Relaxed structures: MnFe

A uniaxial stress strained MnFe along [111]. Positive strain is tensile. The atoms and the rest of the lattice relaxed, so that the only stress is the imposed one.

MnFe (Pm-3m), -3% uniaxial strain along [111], spin-polarized, relaxed in PBEsol (VASP):
{"group": "R-3m", "cell": {"a": 3.948, "c": 4.657}, "sites": [["Fe", "3a", 0, 0, 0], ["Mn", "3b", 0, 0, 0.5]]}

MnFe (Pm-3m), -1.5% uniaxial strain along [111], spin-polarized, relaxed in PBEsol (VASP):
{"group": "R-3m", "cell": {"a": 3.934, "c": 4.729}, "sites": [["Fe", "3a", 0, 0, 0], ["Mn", "3b", 0, 0, 0.5]]}

MnFe (Pm-3m), +1.5% uniaxial strain along [111], spin-polarized, relaxed in PBEsol (VASP):
{"group": "R-3m", "cell": {"a": 3.907, "c": 4.873}, "sites": [["Fe", "3a", 0, 0, 0], ["Mn", "3b", 0, 0, 0.5]]}

MnFe (Pm-3m), +3% uniaxial strain along [111], spin-polarized, relaxed in PBEsol (VASP):
{"group": "R-3m", "cell": {"a": 3.895, "c": 4.946}, "sites": [["Fe", "3a", 0, 0, 0], ["Mn", "3b", 0, 0, 0.5]]}

MnFe (Pm-3m), +3% uniaxial strain along [111], other dimensions held, spin-polarized, relaxed in PBEsol (VASP):
{"group": "R-3m", "cell": {"a": 3.92, "c": 4.946}, "sites": [["Fe", "3a", 0, 0, 0], ["Mn", "3b", 0, 0, 0.5]]}
